Computed properties of CoPdNi6 (P-6m2)

CoPdNi6 was derived from FePdNi6 (P-6m2) by replacing Fe by Co.

Method
Structure relaxed by PBEsol in the program Quantum ESPRESSO. Relaxed separately: the machine-learned potential PET-OMat-S and r2SCAN (VASP).

Computing times, on virtual CPUs of a shared AMD EPYC server
Method | k-points | One run
PBEsol (Quantum ESPRESSO) | 9×9×9 | 6 min on 8 CPUs
r2SCAN (VASP) | 9×9×9 | not given
OFR2 (VASP) | 9×9×9 | not given
PET-OMat-S | n/a | under 1 s on 1 CPU
PBEsol+DMFT (w2dynamics) | 12×12×12 | not given
One run is the wall time to compute the 8-atom cell from scratch, at fixed geometry with those k-points, plus any analysis of its bands, orbitals and charges, which differs between methods. DMFT's k-points and times are for primitive cells, which can have fewer atoms, and one run covers its bands and all the iterations of its loop.

The density of states is a broadened average over interpolated bands, and can be 20% or more from the value at the Fermi level itself. The spins were started parallel, and another order may lie lower.

Structure
The crystal is hexagonal (P-6m2). Its primitive cell in POSCAR format:
CoPdNi6
1.0
4.9984 0 0
-2.4992 4.3287 0
0 0 4.0722
Co Ni Pd
1 6 1
Direct
0 0 0
0.5051 0.4949 0
0.9899 0.4949 0
0.5051 0.0101 0
0.8339 0.1661 0.5
0.3323 0.1661 0.5
0.8339 0.6677 0.5
0.3333 0.6667 0.5

Stability
At 0 K, PET-OMat-S finds no imaginary vibration in a supercell of 64 atoms. In PBEsol it is unstable against its elements.

Properties
Property | PBEsol | PET-OMat-S | r2SCAN
Formation energy (eV/atom) | 0.054 | 0.046 | 0.067
Spin moment per atom (μB) | 0.75 | n/a | 0.85
Volume per atom (Å³) | 11.01 | 11.45 | 11.21
Bulk modulus (GPa) | n/a | 194 | n/a
Density of states at E_F (states/eV per atom) | 1.68 | n/a | 1.48

It has no band gap in PBEsol, and the states at the Fermi level are mainly Ni d. Dynamical mean-field theory (PBEsol+DMFT in w2dynamics; U = 7.3 eV and J = 0.88 eV on Co d; U = 8.5 eV and J = 0.93 eV on Ni d; U = 5.1 eV and J = 0.7 eV on Pd d) describes the paramagnet at 600 K. Such results depend on U and J. The paramagnet is a metal whose quasiparticles are damped, so its mass enhancement is rough. It has a mass enhancement of 2.6 and unscreened d moments of up to 1.4 μB.